Relaxed structures: AgSn

In AgSn, every Sn atom was replaced by Al, Ge or In. Each began in the structure of AgSn, and the atoms and the lattice relaxed within its symmetry.

AgSn (Cmcm), relaxed in PBEsol:
{"group": "Cmcm", "cell": {"a": 3.622, "b": 10.557, "c": 4.472}, "sites": [["Ag", "4c", 0, 0.0826, 0.75], ["Sn", "4c", 0, 0.3538, 0.75]]}

AgSn (Cmcm), relaxed in HSE06 (doubtful: it relaxed to a cell whose proportions differ from the given one's by over 8%):
{"group": "Cmcm", "cell": {"a": 3.475, "b": 10.829, "c": 4.708}, "sites": [["Ag", "4c", 0, 0.0803, 0.75], ["Sn", "4c", 0, 0.3492, 0.75]]}

AgSn (Cmcm), relaxed in HISS+SOC (doubtful: it relaxed to a cell whose proportions differ from the given one's by over 8%):
{"group": "Cmcm", "cell": {"a": 3.462, "b": 10.791, "c": 4.715}, "sites": [["Ag", "4c", 0, 0.08, 0.75], ["Sn", "4c", 0, 0.3492, 0.75]]}

AgAl (Cmcm), unstable to distortion according to a learned potential, relaxed in r2SCAN:
{"group": "Cmcm", "cell": {"a": 2.958, "b": 10.462, "c": 4.317}, "sites": [["Ag", "4c", 0, 0.0824, 0.75], ["Al", "4c", 0, 0.3332, 0.75]]}

AgAl (Cmcm), unstable to distortion according to a learned potential, relaxed in PBEsol:
{"group": "Cmcm", "cell": {"a": 2.965, "b": 10.353, "c": 4.296}, "sites": [["Ag", "4c", 0, 0.0837, 0.75], ["Al", "4c", 0, 0.3371, 0.75]]}

AgAl (Cmcm), unstable to distortion according to a learned potential, relaxed in HSE06:
{"group": "Cmcm", "cell": {"a": 3.024, "b": 10.46, "c": 4.317}, "sites": [["Ag", "4c", 0, 0.0834, 0.75], ["Al", "4c", 0, 0.3354, 0.75]]}

AgAl (Cmcm), unstable to distortion according to a learned potential, relaxed in HISS+SOC:
{"group": "Cmcm", "cell": {"a": 3.001, "b": 10.443, "c": 4.328}, "sites": [["Ag", "4c", 0, 0.0822, 0.75], ["Al", "4c", 0, 0.3343, 0.75]]}

AgGe (Cmcm), relaxed in r2SCAN (doubtful: two programs disagree under PBEsol):
{"group": "Cmcm", "cell": {"a": 2.975, "b": 10.604, "c": 4.614}, "sites": [["Ag", "4c", 0, 0.0853, 0.75], ["Ge", "4c", 0, 0.3438, 0.75]]}

AgGe (Cmcm), relaxed in PBEsol (doubtful: two programs disagree under PBEsol):
{"group": "Cmcm", "cell": {"a": 2.951, "b": 10.486, "c": 4.553}, "sites": [["Ag", "4c", 0, 0.0833, 0.75], ["Ge", "4c", 0, 0.3418, 0.75]]}

AgGe (Cmcm), relaxed in HSE06:
{"group": "Cmcm", "cell": {"a": 2.96, "b": 10.669, "c": 4.668}, "sites": [["Ag", "4c", 0, 0.0807, 0.75], ["Ge", "4c", 0, 0.3382, 0.75]]}

AgGe (Cmcm), relaxed in HISS+SOC:
{"group": "Cmcm", "cell": {"a": 2.938, "b": 10.642, "c": 4.688}, "sites": [["Ag", "4c", 0, 0.0795, 0.75], ["Ge", "4c", 0, 0.337, 0.75]]}

AgIn (Cmcm), relaxed in r2SCAN:
{"group": "Cmcm", "cell": {"a": 3.439, "b": 10.758, "c": 4.536}, "sites": [["Ag", "4c", 0, 0.0796, 0.75], ["In", "4c", 0, 0.3448, 0.75]]}

AgIn (Cmcm), relaxed in PBEsol:
{"group": "Cmcm", "cell": {"a": 3.387, "b": 10.663, "c": 4.496}, "sites": [["Ag", "4c", 0, 0.0797, 0.75], ["In", "4c", 0, 0.3455, 0.75]]}

AgIn (Cmcm), relaxed in HSE06:
{"group": "Cmcm", "cell": {"a": 3.347, "b": 10.895, "c": 4.643}, "sites": [["Ag", "4c", 0, 0.0771, 0.75], ["In", "4c", 0, 0.3413, 0.75]]}

AgIn (Cmcm), relaxed in HISS+SOC:
{"group": "Cmcm", "cell": {"a": 3.311, "b": 10.872, "c": 4.645}, "sites": [["Ag", "4c", 0, 0.0766, 0.75], ["In", "4c", 0, 0.3404, 0.75]]}

AgAl (Cmcm), held on the lattice of AgSn, relaxed in r2SCAN:
{"group": "Cmcm", "cell": {"a": 3.697, "b": 10.637, "c": 4.503}, "sites": [["Ag", "4c", 0, 0.0867, 0.75], ["Al", "4c", 0, 0.3436, 0.75]]}

AgAl (Cmcm), held on the lattice of AgSn, relaxed in PBEsol:
{"group": "Cmcm", "cell": {"a": 3.623, "b": 10.556, "c": 4.472}, "sites": [["Ag", "4c", 0, 0.0868, 0.75], ["Al", "4c", 0, 0.3476, 0.75]]}

AgAl (Cmcm), held on the lattice of AgSn, relaxed in HSE06 (doubtful: it relaxed to a cell whose proportions differ from the given one's by over 8%):
{"group": "Cmcm", "cell": {"a": 3.475, "b": 10.827, "c": 4.709}, "sites": [["Ag", "4c", 0, 0.0832, 0.75], ["Al", "4c", 0, 0.3405, 0.75]]}

AgAl (Cmcm), held on the lattice of AgSn, relaxed in HISS+SOC (doubtful: it relaxed to a cell whose proportions differ from the given one's by over 8%):
{"group": "Cmcm", "cell": {"a": 3.462, "b": 10.791, "c": 4.715}, "sites": [["Ag", "4c", 0, 0.0816, 0.75], ["Al", "4c", 0, 0.3391, 0.75]]}
